Relaxed structures: RhAsS

Films of RhAsS were cut with (010) or (100) faces. Each has the bulk's composition, and bare surfaces. Indices refer to the conventional cell of the ordered crystal (Pmn21). The in-plane lattice was held at the bulk's, and all atoms relaxed.

RhAsS (Pmn21), relaxed in r2SCAN+SOC:
{"group": "Pmn2_1", "cell": {"a": 3.662, "b": 4.743, "c": 5.817}, "sites": [["As", "2a", 0, 0.5479, 0.6193], ["Rh", "2a", 0, 0.753, 0.9999], ["S", "2a", 0, 0.939, 0.3812]]}

The (010) surface of RhAsS (Pmn21), 9.4 Å film, relaxed in r2SCAN:
12
Lattice="5.8163 0 0 0 3.6612 0 0 0 21.9346" pbc="T T F"
As 2.199 0 6.536
Rh 0.096 0 7.658
S 3.591 0 8.305
S 0.671 1.831 8.799
Rh 2.885 1.831 9.806
As 5.094 1.831 10.729
As 2.185 0 11.205
Rh 5.793 0 12.129
S 3.579 0 13.135
S 0.683 1.831 13.63
Rh 3.004 1.831 14.276
As 5.107 1.831 15.398

The (010) surface of RhAsS (Pmn21), 9.4 Å film, relaxed in PBEsol:
12
Lattice="5.7711 0 0 0 3.6533 0 0 0 21.9346" pbc="T T F"
As 2.169 0 6.574
Rh 0.08 0 7.706
S 3.569 0 8.353
S 0.684 1.827 8.814
Rh 2.864 1.827 9.799
As 5.056 1.827 10.741
As 2.171 0 11.194
Rh 5.75 0 12.135
S 3.569 0 13.121
S 0.684 1.827 13.581
Rh 2.965 1.827 14.229
As 5.055 1.827 15.361

The (010) surface of RhAsS (Pmn21), 9.4 Å film, relaxed in r2SCAN+SOC:
12
Lattice="5.8179 0 0 0 3.6618 0 0 0 21.9346" pbc="T T F"
As 2.2 0 6.536
Rh 0.095 0 7.658
S 3.592 0 8.306
S 0.672 1.831 8.8
Rh 2.886 1.831 9.805
As 5.095 1.831 10.73
As 2.186 0 11.205
Rh 5.794 0 12.13
S 3.58 0 13.135
S 0.683 1.831 13.629
Rh 3.004 1.831 14.276
As 5.109 1.831 15.398

The (100) surface of RhAsS (Pmn21), 9.1 Å film, relaxed in r2SCAN:
15
Lattice="4.7425 0 0 0 5.8163 0 0 0 20.3065" pbc="T T F"
S 4.402 0.682 6.399
As 2.658 5.06 6.517
Rh 3.633 2.907 6.75
Rh 1.163 0.014 8.28
S 0.284 3.639 8.328
As 2.128 2.191 8.373
S 4.436 0.703 10.153
Rh 3.553 2.935 10.153
As 2.581 5.168 10.153
As 2.128 2.191 11.934
Rh 1.163 0.014 12.026
S 0.284 3.639 11.979
Rh 3.633 2.907 13.556
As 2.658 5.06 13.789
S 4.402 0.682 13.907

The (100) surface of RhAsS (Pmn21), 9.1 Å film, relaxed in PBEsol:
15
Lattice="4.6787 0 0 0 5.7711 0 0 0 20.3065" pbc="T T F"
S 4.359 0.686 6.425
As 2.608 5.009 6.542
Rh 3.597 2.87 6.751
Rh 1.119 0.013 8.299
S 0.26 3.627 8.339
As 2.105 2.169 8.381
S 4.398 0.712 10.153
Rh 3.542 2.918 10.153
As 2.542 5.12 10.153
As 2.105 2.169 11.926
Rh 1.119 0.013 12.007
S 0.26 3.627 11.968
Rh 3.597 2.87 13.556
As 2.608 5.009 13.765
S 4.359 0.686 13.882

The (100) surface of RhAsS (Pmn21), 9.1 Å film, relaxed in r2SCAN+SOC:
15
Lattice="4.7424 0 0 0 5.8179 0 0 0 20.3065" pbc="T T F"
S 4.402 0.683 6.4
As 2.658 5.062 6.516
Rh 3.633 2.908 6.749
Rh 1.162 0.014 8.28
S 0.284 3.639 8.328
As 2.128 2.191 8.373
S 4.435 0.703 10.153
Rh 3.555 2.935 10.153
As 2.581 5.168 10.153
As 2.128 2.191 11.934
Rh 1.162 0.014 12.026
S 0.284 3.639 11.979
Rh 3.633 2.908 13.557
As 2.658 5.062 13.791
S 4.402 0.683 13.906
